Monoclinic Cr8C5P3 from first principles

Cr8C5P3 was modelled from CrB (Cmcm) by replacing B by P, then replacing 62.5% of the P by C in an ordered pattern.

How was it computed?
VASP relaxed the cell in r2SCAN, with PBE PAW potentials (C, P, Cr), a 520 eV cutoff, Gaussian smearing of 0.1 eV. A copy was also relaxed with PBEsol (VASP).

Computing times, on virtual CPUs of a shared Intel Xeon server
Method | k-points | One run
r2SCAN (VASP) | 6×6×6 | not given
r2SCAN (GPAW) | 6×6×6 | 19 min on 8 CPUs
PBEsol (VASP) | 6×6×6 | not given
mBEEF (VASP) | 6×6×6 | not given
One run is the wall time to compute the 16-atom cell from scratch, at fixed geometry with those k-points, plus any analysis of its bands, orbitals and charges, which differs between methods.

A machine-learned potential finds that this structure, once disturbed, distorts and gains at least 101 meV per atom. The properties listed below are for a state with no moment on Cr. The formation energy's elemental references include diamond-cubic C and orthorhombic P. The density of states is a broadened average over interpolated bands, and can be 20% or more from the value at the Fermi level itself.

Where are the atoms?
Monoclinic, C2 (No. 5), with a = 7.793 Å, b = 7.339 Å, c = 5.647 Å, β = 110.2°
P 4c (0.252, 0.294, 0.368), 2a (0, 0.962, 0)
C 4c (0.254, 0.781, 0.132), 4c (0.003, 0.467, 0.251), 2b (0, 0.960, 1/2)
Cr 4c (0.237, 0.498, 0.644), 4c (0.240, 0.518, 0.100), 4c (0.009, 0.734, 0.261), 2a (0, 0.262, 0), 2b (0, 0.231, 1/2)

What does the calculation predict?
Property | r2SCAN | PBEsol
Formation energy (eV/atom) | 0.370 | 0.124
Volume per atom (Å³) | 9.47 | 9.26
Density of states within 0.4 eV of E_F (states/eV per atom) | 0.54 | 0.55

It has no band gap in r2SCAN, and the states at the Fermi level are mainly Cr d. The machine-learned potential MACE-MPA-0 has no result, as it relaxes the crystal to another structure.

What is known of its stability?
In r2SCAN it is unstable against its elements.